Relaxed structures: V4CrIr5

In V4CrIr5, every Cr atom was replaced by Mn, Mo, Ta or W. Each began in the structure of V4CrIr5, and the atoms and the lattice relaxed within its symmetry.

V4CrIr5 (P4/mmm), relaxed in PBEsol (VASP):
{"group": "P4/mmm", "cell": {"a": 2.698, "c": 18.296}, "sites": [["Cr", "1a", 0, 0, 0], ["Ir", "1d", 0.5, 0.5, 0.5], ["Ir", "2h", 0.5, 0.5, 0.0961], ["Ir", "2h", 0.5, 0.5, 0.299], ["V", "2g", 0, 0, 0.1986], ["V", "2g", 0, 0, 0.3995]]}

V4MnIr5 (P4/mmm), spin-polarized, relaxed in r2SCAN (VASP):
{"group": "P4/mmm", "cell": {"a": 2.796, "c": 17.819}, "sites": [["Ir", "1d", 0.5, 0.5, 0.5], ["Ir", "2h", 0.5, 0.5, 0.1044], ["Ir", "2h", 0.5, 0.5, 0.3005], ["Mn", "1a", 0, 0, 0], ["V", "2g", 0, 0, 0.1986], ["V", "2g", 0, 0, 0.3997]]}

V4MoIr5 (P4/mmm), relaxed in PBEsol (VASP):
{"group": "P4/mmm", "cell": {"a": 2.723, "c": 18.455}, "sites": [["Ir", "1d", 0.5, 0.5, 0.5], ["Ir", "2h", 0.5, 0.5, 0.1055], ["Ir", "2h", 0.5, 0.5, 0.3031], ["Mo", "1a", 0, 0, 0], ["V", "2g", 0, 0, 0.2042], ["V", "2g", 0, 0, 0.4015]]}

V4TaIr5 (P4/mmm), relaxed in PBEsol (VASP):
{"group": "P4/mmm", "cell": {"a": 2.752, "c": 18.347}, "sites": [["Ir", "1d", 0.5, 0.5, 0.5], ["Ir", "2h", 0.5, 0.5, 0.1101], ["Ir", "2h", 0.5, 0.5, 0.3039], ["Ta", "1a", 0, 0, 0], ["V", "2g", 0, 0, 0.2056], ["V", "2g", 0, 0, 0.4019]]}

V4TaIr5 (P4/mmm), held on the lattice of V4CrIr5, relaxed in r2SCAN (VASP):
{"group": "P4/mmm", "cell": {"a": 2.719, "c": 18.302}, "sites": [["Ir", "1d", 0.5, 0.5, 0.5], ["Ir", "2h", 0.5, 0.5, 0.1102], ["Ir", "2h", 0.5, 0.5, 0.3039], ["Ta", "1a", 0, 0, 0], ["V", "2g", 0, 0, 0.2058], ["V", "2g", 0, 0, 0.402]]}

V4TaIr5 (P4/mmm), held on the lattice of V4CrIr5, relaxed in PBEsol (VASP):
{"group": "P4/mmm", "cell": {"a": 2.698, "c": 18.295}, "sites": [["Ir", "1d", 0.5, 0.5, 0.5], ["Ir", "2h", 0.5, 0.5, 0.1102], ["Ir", "2h", 0.5, 0.5, 0.3042], ["Ta", "1a", 0, 0, 0], ["V", "2g", 0, 0, 0.2059], ["V", "2g", 0, 0, 0.402]]}
